Relaxed structures: Y5Ge3

The amount of Li in Y5Ge3 was varied, by putting it in place of one Ge atom in cells of 32 and 16 atoms. In each cell the atoms and the lattice relaxed.

Li substituting for Ge in Y5Ge3 (P63/mcm), 8.33% Li, relaxed in r2SCAN (VASP):
{"group": "Amm2", "cell": {"a": 12.881, "b": 14.878, "c": 8.481}, "sites": [["Ge", "2a", 0, 0, 0.6079], ["Ge", "4c", 0.262, 0, 0.3983], ["Ge", "4d", 0, 0.1954, 0.1977], ["Ge", "4e", 0.5, 0.1952, 0.197], ["Ge", "8f", 0.2468, 0.1956, 0.8044], ["Li", "2b", 0.5, 0, 0.5827], ["Y", "2a", 0, 0, 0.2435], ["Y", "2b", 0.5, 0, 0.235], ["Y", "4c", 0.2448, 0, 0.7557], ["Y", "4d", 0, 0.1224, 0.8788], ["Y", "4e", 0.5, 0.1228, 0.8781], ["Y", "8f", 0.1243, 0.1657, 0.5009], ["Y", "8f", 0.2482, 0.121, 0.1233], ["Y", "8f", 0.3729, 0.175, 0.5014]]}

Li substituting for Ge in Y5Ge3 (P63/mcm), 8.33% Li, relaxed in PBEsol (VASP):
{"group": "Amm2", "cell": {"a": 12.65, "b": 14.73, "c": 8.407}, "sites": [["Ge", "2a", 0, 0, 0.6072], ["Ge", "4c", 0.2614, 0, 0.3986], ["Ge", "4d", 0, 0.1961, 0.1978], ["Ge", "4e", 0.5, 0.1958, 0.1985], ["Ge", "8f", 0.2468, 0.1961, 0.8038], ["Li", "2b", 0.5, 0, 0.5822], ["Y", "2a", 0, 0, 0.2431], ["Y", "2b", 0.5, 0, 0.2332], ["Y", "4c", 0.2442, 0, 0.7561], ["Y", "4d", 0, 0.1223, 0.8787], ["Y", "4e", 0.5, 0.123, 0.8797], ["Y", "8f", 0.1246, 0.1655, 0.5006], ["Y", "8f", 0.2484, 0.1209, 0.1229], ["Y", "8f", 0.3724, 0.175, 0.5015]]}

Li substituting for Ge in Y5Ge3 (P63/mcm), 16.7% Li, relaxed in r2SCAN (VASP):
16
Lattice="0 0 6.454 8.4661 0 0 -4.233 7.5175 0" pbc="T T T"
Y 2.017 0 1.613
Li 5.003 0 1.613
Y -1.025 1.848 1.613
Ge 1.678 2.924 1.613
Ge -2.555 4.593 1.613
Y 3.208 5.67 1.613
Y 4.25 2.621 3.245
Y 0.017 4.897 3.245
Ge 3.389 0 4.84
Y 6.364 0 4.84
Y 1.046 1.811 4.84
Ge 6.813 2.933 4.84
Ge 2.58 4.584 4.84
Y -3.187 5.707 4.84
Y 4.25 2.621 6.436
Y 0.017 4.897 6.436

Li substituting for Ge in Y5Ge3 (P63/mcm), 16.7% Li, relaxed in PBEsol (VASP):
16
Lattice="0 0 6.3253 8.3993 0 0 -4.1997 7.4345 0" pbc="T T T"
Y 1.979 0 1.581
Li 4.939 0 1.581
Y -1.008 1.832 1.581
Ge 1.672 2.903 1.581
Ge -2.528 4.532 1.581
Y 3.192 5.602 1.581
Y 4.215 2.587 3.189
Y 0.016 4.848 3.189
Ge 3.369 0 4.744
Y 6.33 0 4.744
Y 1.037 1.792 4.744
Ge -1.642 2.906 4.744
Ge 2.558 4.528 4.744
Y -3.162 5.643 4.744
Y 4.215 2.587 6.299
Y 0.016 4.848 6.299
